Relaxed structures: GeSbF5

In GeSbF5, a fraction x of the Sb atoms was replaced by As. Every composition used one cell of 14 atoms with 2 of these sites, and the atoms and the lattice relaxed.

GeSbF5 (P1), relaxed in r2SCAN+rVV10 (VASP) (doubtful: two programs disagree under rev-vdW-DF2):
14
Lattice="5.5621 -0.2957 0.3138 -2.5985 6.7352 0.1224 -1.1 -2.7739 5.5735" pbc="T T T"
Ge 2.808 6.368 0.469
F 1.557 0.626 0.666
F 3.972 1.843 1.146
Sb 2.239 2.34 1.867
F -2.124 4.377 1.984
F 0.488 4.511 1.979
F 0.217 0.414 3.049
F 3.173 0.472 3.201
Ge -0.72 4.753 3.324
F -0.403 2.787 3.688
Sb -1.092 0.876 4.396
F 4.341 -1.634 4.635
F 2.656 2.659 4.763
F 0.948 0.444 5.654

GeSbF5 (P1), relaxed in rev-vdW-DF2 (VASP) (doubtful: two programs disagree under rev-vdW-DF2):
14
Lattice="5.8231 -0.3154 0.3029 -2.7498 6.7528 0.2325 -1.1415 -2.6794 5.4654" pbc="T T T"
Ge 2.947 6.309 0.593
F 1.669 0.521 0.717
F 4.041 1.85 0.954
Sb 2.357 2.248 1.899
F 0.453 4.454 1.946
F -2.219 4.345 2.045
F 0.153 0.681 2.956
F 3.344 0.582 3.132
Ge -0.733 4.869 3.303
F -0.352 3.012 4.04
F -1.187 -1.243 4.232
Sb -1.111 0.963 4.437
F 2.734 2.653 4.773
F 0.828 0.512 5.525

GeSbF5 (P1), relaxed in vdW-DF3-opt2 (Quantum ESPRESSO) (doubtful: it relaxed to a cell whose proportions differ from the given one's by over 8%):
14
Lattice="5.9196 -0.3237 0.3124 -2.8062 6.7473 0.2542 -1.1417 -2.6489 5.4002" pbc="T T T"
Ge 3.006 6.293 0.63
F 1.696 0.477 0.735
F 4.056 1.828 0.875
Sb 2.412 2.213 1.902
F -2.219 4.308 2.043
F 0.452 4.425 1.952
F 0.129 0.783 2.902
F 3.409 0.595 3.104
Ge -0.743 4.877 3.283
F -0.354 3.078 4.11
F -1.143 -1.21 4.19
Sb -1.107 0.993 4.428
F 2.77 2.656 4.747
F 0.818 0.543 5.45

Ge2SbAsF10 (P1), relaxed in rev-vdW-DF2 (VASP) (doubtful: two programs disagree under rev-vdW-DF2):
14
Lattice="5.61 -0.3425 0.341 -2.6753 6.8275 0.2016 -1.057 -2.7282 5.6935" pbc="T T T"
Ge 2.767 6.388 0.582
F 1.515 0.677 0.698
F 3.998 1.868 1.232
Sb 2.245 2.453 1.91
F -2.148 4.51 2.03
F 0.553 4.488 2.155
F 0.208 0.424 3.172
F 3.272 0.473 3.457
Ge -0.724 4.723 3.486
F -0.437 2.777 3.864
As -1.04 0.802 4.379
F 4.323 -1.541 4.745
F 2.639 2.835 4.915
F 0.975 0.591 5.831

Ge2SbAsF10 (P1), relaxed in vdW-DF3-opt2 (Quantum ESPRESSO):
14
Lattice="5.6039 -0.3381 0.3556 -2.6643 6.857 0.1945 -1.0451 -2.7437 5.7102" pbc="T T T"
Ge 2.779 6.423 0.607
F 1.506 0.673 0.704
F 4.01 1.871 1.261
Sb 2.252 2.482 1.923
F -2.129 4.534 2.022
F 0.586 4.511 2.17
F 0.209 0.429 3.183
F 3.27 0.468 3.497
Ge -0.706 4.715 3.49
F -0.439 2.803 3.84
As -1.038 0.773 4.378
F 4.331 -1.515 4.772
F 2.629 2.873 4.935
F 1.001 0.588 5.851

GeAsF5 (P1), relaxed in rev-vdW-DF2 (VASP) (doubtful: two programs disagree under rev-vdW-DF2):
14
Lattice="4.8985 -0.3467 0.148 -2.3934 6.4568 0.5886 -0.9569 -2.2482 6.9589" pbc="T T T"
F 2.153 2.838 0.502
F 1.009 0.341 1.083
F 0.164 4.129 1.873
F 3.33 1.243 2.094
As 1.78 2.113 2.088
F 2.632 3.677 3.05
Ge -0.493 4.731 3.497
F -0.13 0.358 4.051
F -0.048 2.965 4.29
F 2.511 1.158 4.817
As -0.781 1.304 5.397
F -1.922 4.022 6.064
F 3.503 -0.793 6.282
Ge 1.467 3.709 7.241

GeAsF5 (P1), relaxed in vdW-DF3-opt2 (Quantum ESPRESSO):
14
Lattice="4.9163 -0.3656 0.1501 -2.4263 6.4718 0.5924 -0.9485 -2.2424 6.9691" pbc="T T T"
F 2.158 2.827 0.52
F 0.989 0.312 1.073
F 0.154 4.138 1.872
F 3.309 1.227 2.116
As 1.785 2.11 2.092
F 2.619 3.643 3.047
Ge -0.505 4.721 3.491
F -0.147 0.364 4.072
F -0.053 2.984 4.281
F 2.529 1.148 4.856
As -0.79 1.296 5.412
F -1.929 4.085 6.06
F -1.394 -0.408 6.169
Ge 1.485 3.713 7.234

GeAsF5 (P1), relaxed in LDA (SIESTA):
14
Lattice="4.5053 -0.2909 0.0968 -2.1545 6.1304 0.5391 -0.9586 -2.176 6.4361" pbc="T T T"
F 0.95 0.126 1.121
F 0.092 3.927 1.549
As 1.548 2.07 1.939
F 3.158 1.263 1.968
F 2.306 3.697 2.861
Ge -0.387 4.688 3.236
F -0.151 0.227 3.713
F 0.063 2.775 3.947
F 2.137 1.193 4.377
As -0.745 1.266 5.057
F -1.576 3.757 5.575
F 3.095 -0.834 5.841
Ge 1.294 3.371 6.555
F 1.049 0.522 6.726
